Magnetic moments of DyMn2Pt4In2 (P63/mmc)

The starting structure is that of DyPt4In4 (P63/mmc), with the In on one of its sites replaced by Mn.

VASP relaxed the atoms and the lattice in PBE, with PBE PAW potentials (Mn_pv, In_d, Dy_3, Pt), a 520 eV cutoff, Gaussian smearing of 0.1 eV and 7×7×2 k-points along the computed cell's own vectors. The spins are collinear and spin–orbit coupling is left out, so no moment has an orbital part. An atom's moment is the part within a sphere round it, so the atoms' moments needn't add up to the cell's. In a test, such moments on V to Ni lay typically 0.2 to 0.4 μB from measured ordered moments. In a test, a search of spin orders like the one below ended with antiparallel spins for three in four known antiferromagnets, and with parallel ones for seven in eight ferromagnets.

Computing times, on virtual CPUs of a shared server
Method | k-points | Work | Runs | Total CPU time
PBE (VASP) | 7×7×2 | 1 cell of 18 atoms, relaxed | 4 | 2.8 h
A total includes any relaxation, mostly from another method's geometry, and further runs for band edges, spin states, other properties or references, whose cells and meshes can differ.

The 4f electrons of Dy are frozen in the core, as in Dy³⁺, so no computed moment includes theirs. By Hund's rules the free ion has 10 μB, from spin and orbit together, and a crystal's field can lower that. The PBE formation energy is against the pure elements, each relaxed by the same method, and has no fitted corrections. In a test on known compounds, such values lay typically 0.05 eV per atom from measured enthalpies, and over 0.18 in one case of ten. It doesn't show whether the crystal is stable against other compounds.

The crystal is hexagonal, P63/mmc (No. 194), with a = 4.463 Å, c = 20.024 Å. These and the sites are of the conventional cell, and the computed one has 18 atoms.

Element | Site | Position | Spin moment in PBE, without the 4f electrons of Dy (μB)
Mn | 4e | 0, 0, 0.1381 | 3.86
In | 4f | 2/3, 1/3, 0.0418 | −0.03
Dy | 2c | 1/3, 2/3, 1/4 | −0.04
Pt | 4f | 1/3, 2/3, 0.0985 | 0.07
Pt | 4f | 2/3, 1/3, 0.1794 | 0.14

Property | Method and value
Net spin moment of the 18-atom cell, without the 4f electrons of Dy | PBE gives 16.70 μB
Formation energy | PBE gives −0.560 eV/atom
Volume | PBE gives 19.19 Å³ per atom

In PBE the state given has parallel spins, and no gap or one of under 0.1 eV. Its spins started with sizes of 4 μB on Mn. The crystal was first relaxed from a start with parallel spins, and two other patterns of signs were then tried at that geometry. The first state is the one given. The nearest other had antiparallel spins that cancel, and lay 5 meV per atom of Mn above it. So small a difference leaves the true order open. The relaxation kept the symmetry of the atoms and their starting spins. Any distortions of under 0.02 Å were then averaged out.